Relaxed structures: KLaBi

Shear strain was applied to KLaBi between [001] and [100]. The strain is the decrease of the right angle between them, in hundredths of a radian. Indices refer to the conventional cell of the ordered crystal (I4/mmm). Only the atoms relaxed in the strained cells.

KLaBi (I4/mmm), relaxed in PBE (VASP):
{"group": "I4/mmm", "cell": {"a": 5.175, "c": 18.833}, "sites": [["Bi", "4e", 0, 0, 0.1175], ["K", "4e", 0, 0, 0.3158], ["La", "4c", 0, 0.5, 0]]}

KLaBi (I4/mmm), +2.25% shear strain between [001] and [100], relaxed in PBE (VASP):
{"group": "C2/m", "cell": {"a": 19.42, "b": 5.175, "c": 5.175, "beta": 104.16}, "sites": [["Bi", "4i", 0.1175, 0, 0.1097], ["K", "4i", 0.1843, 0.5, 0.6787], ["La", "2b", 0, 0.5, 0], ["La", "2c", 0, 0, 0.5]]}

KLaBi (I4/mmm), +4.5% shear strain between [001] and [100], relaxed in PBE (VASP):
{"group": "C2/m", "cell": {"a": 19.311, "b": 5.175, "c": 5.176, "beta": 102.95}, "sites": [["Bi", "4i", 0.1175, 0, 0.1021], ["K", "4i", 0.1844, 0.5, 0.6731], ["La", "2b", 0, 0.5, 0], ["La", "2c", 0, 0, 0.5]]}

KLaBi (I4/mmm), +6.75% shear strain between [001] and [100], relaxed in PBE (VASP):
{"group": "C2/m", "cell": {"a": 19.203, "b": 5.175, "c": 5.178, "beta": 101.74}, "sites": [["Bi", "4i", 0.1176, 0, 0.0945], ["K", "4i", 0.1845, 0.5, 0.6671], ["La", "2b", 0, 0.5, 0], ["La", "2c", 0, 0, 0.5]]}
